Crystal record: PdNiIn (P4/nmm)

PdNiIn was built from PdNiGe (P4/nmm) by replacing Ge by In.

The geometry is from PBEsol (VASP, 500 eV cutoff) under symmetry constraints. Values from the machine-learned potential SevenNet-0 follow a separate relaxation.

Computing times, on virtual CPUs of a shared server
Method | k-points | One run
PBEsol (VASP) | 11×11×7 | 2.6 min on 1 CPU
r2SCAN (VASP) | 11×11×7 | 1.7 min on 6 CPUs
SevenNet-0 | n/a | under 1 s on 1 CPU
One run is the wall time to compute the 6-atom cell from scratch, at fixed geometry with those k-points, plus any analysis of its bands, orbitals and charges, which differs between methods.

A machine-learned potential finds that this structure, once disturbed, distorts and gains at least 58 meV per atom. The properties listed below are for a state with no moment on Ni. The plasma energy is the unscreened one, from the bands' slopes on the Fermi surface, which was sampled on a fine grid of its own, and not on the k-mesh. It is not the plasmon's energy, which is shifted by transitions between bands. Among metals that have been measured, Drude fits to optical data mostly come within 10% of such values for simple and noble metals. They are up to about 40% lower for transition metals and their compounds, and lower still for strongly correlated ones. The mean over directions is a root mean square. The product ρλ of resistivity and mean free path follows from the Fermi surface alone, which was sampled on a fine grid of its own, and not on the k-mesh. It assumes one mean free path λ for all electrons, and gives neither ρ nor λ by itself. The smaller it is, the less resistivity a thin film's or wire's surfaces add. As a guide to real films it is rough: among metals that have been measured, fits to resistivity against thickness match it for some, and are larger for most, at times tenfold. The mean over directions is a harmonic one.

Tetragonal, P4/nmm (No. 129, origin choice 1), with a = 3.841 Å, c = 6.359 Å
Ni 2a (0, 0, 0)
In 2c (1/2, 0, 0.286)
Pd 2c (0, 1/2, 0.290)

At 0 K, SevenNet-0 finds it unstable against strain.

Property | Method and value
Formation energy (eV/atom) | PBEsol gives −0.212, SevenNet-0 gives −0.204
Volume per atom (Å³) | PBEsol gives 15.64, SevenNet-0 gives 16.20
Drude plasma energy (mean over directions), in eV | PBEsol gives 5.40
Resistivity times mean free path, ρλ (mean over directions), in 10⁻¹⁶ Ω m² | PBEsol gives 9.8

It has no band gap in PBEsol, and the states at the Fermi level are mainly Ni d and Pd d.